Relaxed structures: AlBAs2

Biaxial strain was applied to AlBAs2 in the (001) plane. Positive strain is tensile. The atoms and the rest of the lattice relaxed, so that the only stress is the imposed one.

AlBAs2 (P-4m2), relaxed in r2SCAN (VASP):
{"group": "P-4m2", "cell": {"a": 3.66, "c": 5.417}, "sites": [["Al", "1c", 0.5, 0.5, 0.5], ["As", "2g", 0, 0.5, 0.213], ["B", "1a", 0, 0, 0]]}

AlBAs2 (P-4m2), relaxed in AM05 (ABINIT):
{"group": "P-4m2", "cell": {"a": 3.644, "c": 5.426}, "sites": [["Al", "1c", 0.5, 0.5, 0.5], ["As", "2g", 0, 0.5, 0.2104], ["B", "1a", 0, 0, 0]]}

AlBAs2 (P-4m2), relaxed in TM (VASP):
{"group": "P-4m2", "cell": {"a": 3.633, "c": 5.411}, "sites": [["Al", "1c", 0.5, 0.5, 0.5], ["As", "2g", 0, 0.5, 0.2109], ["B", "1a", 0, 0, 0]]}

AlBAs2 (P-4m2), -1% biaxial strain in the (001) plane, relaxed in r2SCAN (VASP):
{"group": "P-4m2", "cell": {"a": 3.623, "c": 5.45}, "sites": [["Al", "1c", 0.5, 0.5, 0.5], ["As", "2g", 0, 0.5, 0.2125], ["B", "1a", 0, 0, 0]]}

AlBAs2 (P-4m2), -1% biaxial strain in the (001) plane, relaxed in PBEsol (VASP):
{"group": "P-4m2", "cell": {"a": 3.61, "c": 5.462}, "sites": [["Al", "1c", 0.5, 0.5, 0.5], ["As", "2g", 0, 0.5, 0.2103], ["B", "1a", 0, 0, 0]]}

AlBAs2 (P-4m2), -1% biaxial strain in the (001) plane, relaxed in AM05 (ABINIT):
{"group": "P-4m2", "cell": {"a": 3.607, "c": 5.461}, "sites": [["Al", "1c", 0.5, 0.5, 0.5], ["As", "2g", 0, 0.5, 0.2099], ["B", "1a", 0, 0, 0]]}

AlBAs2 (P-4m2), -1% biaxial strain in the (001) plane, relaxed in TM (VASP):
{"group": "P-4m2", "cell": {"a": 3.596, "c": 5.448}, "sites": [["Al", "1c", 0.5, 0.5, 0.5], ["As", "2g", 0, 0.5, 0.2105], ["B", "1a", 0, 0, 0]]}

AlBAs2 (P-4m2), -0.5% biaxial strain in the (001) plane, relaxed in r2SCAN (VASP):
{"group": "P-4m2", "cell": {"a": 3.641, "c": 5.434}, "sites": [["Al", "1c", 0.5, 0.5, 0.5], ["As", "2g", 0, 0.5, 0.2128], ["B", "1a", 0, 0, 0]]}

AlBAs2 (P-4m2), -0.5% biaxial strain in the (001) plane, relaxed in PBEsol (VASP):
{"group": "P-4m2", "cell": {"a": 3.628, "c": 5.444}, "sites": [["Al", "1c", 0.5, 0.5, 0.5], ["As", "2g", 0, 0.5, 0.2105], ["B", "1a", 0, 0, 0]]}

AlBAs2 (P-4m2), -0.5% biaxial strain in the (001) plane, relaxed in AM05 (ABINIT):
{"group": "P-4m2", "cell": {"a": 3.625, "c": 5.444}, "sites": [["Al", "1c", 0.5, 0.5, 0.5], ["As", "2g", 0, 0.5, 0.2101], ["B", "1a", 0, 0, 0]]}

AlBAs2 (P-4m2), -0.5% biaxial strain in the (001) plane, relaxed in TM (VASP):
{"group": "P-4m2", "cell": {"a": 3.615, "c": 5.43}, "sites": [["Al", "1c", 0.5, 0.5, 0.5], ["As", "2g", 0, 0.5, 0.2107], ["B", "1a", 0, 0, 0]]}

AlBAs2 (P-4m2), +0.5% biaxial strain in the (001) plane, relaxed in r2SCAN (VASP):
{"group": "P-4m2", "cell": {"a": 3.678, "c": 5.4}, "sites": [["Al", "1c", 0.5, 0.5, 0.5], ["As", "2g", 0, 0.5, 0.2133], ["B", "1a", 0, 0, 0]]}

AlBAs2 (P-4m2), +0.5% biaxial strain in the (001) plane, relaxed in PBEsol (VASP):
{"group": "P-4m2", "cell": {"a": 3.665, "c": 5.408}, "sites": [["Al", "1c", 0.5, 0.5, 0.5], ["As", "2g", 0, 0.5, 0.211], ["B", "1a", 0, 0, 0]]}

AlBAs2 (P-4m2), +0.5% biaxial strain in the (001) plane, relaxed in AM05 (ABINIT):
{"group": "P-4m2", "cell": {"a": 3.662, "c": 5.408}, "sites": [["Al", "1c", 0.5, 0.5, 0.5], ["As", "2g", 0, 0.5, 0.2106], ["B", "1a", 0, 0, 0]]}

AlBAs2 (P-4m2), +0.5% biaxial strain in the (001) plane, relaxed in TM (VASP):
{"group": "P-4m2", "cell": {"a": 3.651, "c": 5.393}, "sites": [["Al", "1c", 0.5, 0.5, 0.5], ["As", "2g", 0, 0.5, 0.2112], ["B", "1a", 0, 0, 0]]}

AlBAs2 (P-4m2), +1% biaxial strain in the (001) plane, relaxed in r2SCAN (VASP):
{"group": "P-4m2", "cell": {"a": 3.696, "c": 5.383}, "sites": [["Al", "1c", 0.5, 0.5, 0.5], ["As", "2g", 0, 0.5, 0.2136], ["B", "1a", 0, 0, 0]]}

AlBAs2 (P-4m2), +1% biaxial strain in the (001) plane, relaxed in PBEsol (VASP):
{"group": "P-4m2", "cell": {"a": 3.683, "c": 5.39}, "sites": [["Al", "1c", 0.5, 0.5, 0.5], ["As", "2g", 0, 0.5, 0.2112], ["B", "1a", 0, 0, 0]]}

AlBAs2 (P-4m2), +1% biaxial strain in the (001) plane, relaxed in AM05 (ABINIT):
{"group": "P-4m2", "cell": {"a": 3.68, "c": 5.391}, "sites": [["Al", "1c", 0.5, 0.5, 0.5], ["As", "2g", 0, 0.5, 0.2108], ["B", "1a", 0, 0, 0]]}

AlBAs2 (P-4m2), +1% biaxial strain in the (001) plane, relaxed in TM (VASP):
{"group": "P-4m2", "cell": {"a": 3.669, "c": 5.374}, "sites": [["Al", "1c", 0.5, 0.5, 0.5], ["As", "2g", 0, 0.5, 0.2114], ["B", "1a", 0, 0, 0]]}

AlBAs2 (P-4m2), +1% biaxial strain in the (001) plane, other dimensions held, relaxed in r2SCAN (VASP):
{"group": "P-4m2", "cell": {"a": 3.696, "c": 5.417}, "sites": [["Al", "1c", 0.5, 0.5, 0.5], ["As", "2g", 0, 0.5, 0.2136], ["B", "1a", 0, 0, 0]]}

AlBAs2 (P-4m2), +1% biaxial strain in the (001) plane, other dimensions held, relaxed in PBEsol (VASP):
{"group": "P-4m2", "cell": {"a": 3.683, "c": 5.426}, "sites": [["Al", "1c", 0.5, 0.5, 0.5], ["As", "2g", 0, 0.5, 0.2112], ["B", "1a", 0, 0, 0]]}

AlBAs2 (P-4m2), +1% biaxial strain in the (001) plane, other dimensions held, relaxed in AM05 (ABINIT):
{"group": "P-4m2", "cell": {"a": 3.68, "c": 5.426}, "sites": [["Al", "1c", 0.5, 0.5, 0.5], ["As", "2g", 0, 0.5, 0.2109], ["B", "1a", 0, 0, 0]]}

AlBAs2 (P-4m2), +1% biaxial strain in the (001) plane, other dimensions held, relaxed in TM (VASP):
{"group": "P-4m2", "cell": {"a": 3.669, "c": 5.411}, "sites": [["Al", "1c", 0.5, 0.5, 0.5], ["As", "2g", 0, 0.5, 0.2114], ["B", "1a", 0, 0, 0]]}
